Orthorhombic MnPtCo2Ni4 from first principles

MnPtCo2Ni4 was modelled from MnFeCo2Ni4 (Pmm2; itself made from Ni3Fe by substitution) by replacing Fe by Pt.

PBEsol: plane-wave DFT (VASP), gave the structure
PET-OMat-S: machine-learned potential, relaxed for itself
r2SCAN: meta-GGA DFT (VASP), at the PBEsol geometry

Computing times, on virtual CPUs of a shared server
Method | k-points | One run
PBEsol (VASP) | 10×10×5 | 2.4 min on 12 CPUs
r2SCAN (VASP) | 10×10×5 | 7.4 min on 16 CPUs
PET-OMat-S | n/a | under 1 s on 1 CPU
One run is the wall time to compute the 8-atom cell from scratch, at fixed geometry with those k-points, plus any analysis of its bands, orbitals and charges, which differs between methods.

The density of states is a broadened average over interpolated bands, and can be 20% or more from the value at the Fermi level itself. The formation energy's elemental references include antiferromagnetic fcc Mn. Bulk MnPtCo2Ni4 was computed with parallel spins. At its relaxed geometry under PBEsol, one antiparallel start ends about 40 meV per magnetic atom higher, and no other order was tried.

The crystal is orthorhombic (Pmm2). Its primitive cell in extended XYZ format, in Å:
8
Lattice="-3.5493 0 0 0 -3.5299 0 0 0 7.1449" pbc="T T T"
Mn 0 0 0.008
Pt 0 0 3.585
Co -1.775 0 5.409
Co -1.775 -1.765 7.132
Ni 0 -1.765 5.402
Ni 0 -1.765 1.734
Ni -1.775 0 1.729
Ni -1.775 -1.765 3.581

At 0 K, PET-OMat-S finds no imaginary vibration in a supercell of 32 atoms.

Property | PBEsol | PET-OMat-S | r2SCAN
Formation energy (eV/atom) | −0.017 | −0.052 | n/a
Spin moment per atom (μB) | 1.03 | n/a | 1.30
Volume per atom (Å³) | 11.19 | 11.69 | n/a
Bulk modulus (GPa) | n/a | 170 | n/a
Density of states at E_F (states/eV per atom) | 1.48 | n/a | 0.91

It has no band gap in PBEsol, and the states at the Fermi level are mainly Ni d and Co d. In Quantum ESPRESSO, PBEsol gives a spin moment per atom of 1.12 μB.